Relaxed structures: Ru2AgCu3

Films of Ru2AgCu3 with (110) faces were cut to different thicknesses. Each has the bulk's composition, and bare surfaces. Indices refer to the conventional cell of the ordered crystal (Amm2). The in-plane lattice was held at the bulk's, and all atoms relaxed.

Ru2AgCu3 (Amm2), relaxed in LDA (SIESTA):
{"group": "Amm2", "cell": {"a": 4.383, "b": 2.496, "c": 14.06}, "sites": [["Ag", "2b", 0.5, 0, 0.4488], ["Cu", "2a", 0, 0, 0.2171], ["Cu", "2a", 0, 0, 0.5568], ["Cu", "2b", 0.5, 0, 0.7783], ["Ru", "2a", 0, 0, 0.8776], ["Ru", "2b", 0.5, 0, 0.1214]]}

The (110) surface of Ru2AgCu3 (Amm2), 4.4 Å film, relaxed in r2SCAN (our DFT code):
24
Lattice="14.3517 0 0 0 5.1135 0 0 0 16.2804" pbc="T T F"
Ag 5.889 2.891 6.61
Ag 13.038 4.513 6.767
Cu 1.316 0.368 6.915
Ru 6.051 0.356 7.023
Cu 3.51 1.583 7.046
Ru 1.218 2.959 6.999
Cu 3.62 4.178 7.043
Cu 10.561 0.375 7.107
Cu 8.433 1.823 7.072
Cu 10.835 2.901 7.112
Ru 13.397 1.962 7.213
Ru 8.242 4.406 7.23
Ru 6.221 1.155 9.067
Ru 1.067 3.825 9.051
Cu 3.659 0.217 9.169
Cu 1.258 1.294 9.208
Cu 10.686 1.534 9.234
Cu 3.385 2.742 9.173
Cu 10.796 4.052 9.237
Ru 8.394 0.158 9.281
Ru 13.226 2.761 9.257
Cu 8.491 2.749 9.365
Ag 5.862 3.718 9.514
Ag 13.064 0.226 9.67

The (110) surface of Ru2AgCu3 (Amm2), 4.4 Å film, relaxed in PBEsol (our DFT code):
24
Lattice="14.1769 0 0 0 5.093 0 0 0 16.2804" pbc="T T F"
Ag 5.834 2.859 6.631
Ag 12.894 4.436 6.826
Cu 1.29 0.338 6.915
Ru 5.963 0.33 7.014
Cu 3.483 1.553 7.018
Ru 1.203 2.906 6.988
Cu 3.571 4.134 7.022
Cu 10.459 0.379 7.135
Cu 8.318 1.791 7.103
Cu 10.681 2.895 7.14
Ru 13.217 1.897 7.243
Ru 8.148 4.365 7.256
Ru 6.129 1.207 9.038
Ru 1.06 3.833 9.024
Cu 3.592 0.209 9.141
Cu 3.371 2.725 9.145
Cu 1.23 1.313 9.177
Ru 8.291 0.199 9.293
Cu 10.572 1.551 9.262
Ru 13.051 2.774 9.266
Cu 10.659 4.064 9.259
Cu 8.379 2.766 9.366
Ag 5.806 3.761 9.455
Ag 12.922 0.246 9.649

The (110) surface of Ru2AgCu3 (Amm2), 4.4 Å film, relaxed in r2SCAN+SOC (our DFT code):
24
Lattice="14.3475 0 0 0 5.1137 0 0 0 16.2804" pbc="T T F"
Ag 5.888 2.888 6.607
Ag 13.032 4.511 6.776
Cu 1.319 0.366 6.924
Ru 6.045 0.353 7.018
Cu 3.515 1.579 7.041
Ru 1.22 2.956 7.006
Cu 3.619 4.174 7.038
Cu 10.557 0.376 7.113
Cu 8.428 1.821 7.066
Cu 10.828 2.902 7.118
Ru 13.394 1.96 7.218
Ru 8.239 4.403 7.223
Ru 6.22 1.157 9.062
Ru 1.065 3.828 9.058
Cu 3.654 0.216 9.162
Cu 1.254 1.297 9.214
Cu 10.689 1.538 9.239
Cu 3.383 2.741 9.168
Cu 10.793 4.057 9.242
Ru 8.394 0.162 9.275
Ru 13.219 2.764 9.262
Cu 8.493 2.752 9.357
Ag 5.859 3.72 9.504
Ag 13.062 0.229 9.674

The (110) surface of Ru2AgCu3 (Amm2), 4.4 Å film, relaxed in LDA (SIESTA):
24
Lattice="14.0602 0 0 0 5.0441 0 0 0 16.2804" pbc="T T F"
Ag 5.788 2.812 6.634
Cu 1.291 0.316 6.946
Ag 12.773 4.394 6.872
Ru 5.915 0.308 6.987
Ru 1.194 2.86 6.988
Cu 10.372 0.384 7.096
Cu 3.449 1.523 7.091
Cu 8.266 1.775 7.114
Cu 10.569 2.872 7.104
Cu 3.555 4.076 7.1
Ru 8.095 4.32 7.246
Ru 13.094 1.876 7.26
Ru 6.064 1.199 9.02
Ru 1.065 3.799 9.034
Cu 3.539 0.202 9.176
Cu 1.236 1.3 9.166
Cu 10.479 1.552 9.189
Cu 3.342 2.691 9.184
Cu 10.585 4.043 9.181
Ru 8.224 0.215 9.292
Cu 8.321 2.759 9.335
Ru 12.945 2.767 9.294
Ag 5.743 3.725 9.409
Ag 12.818 0.262 9.647
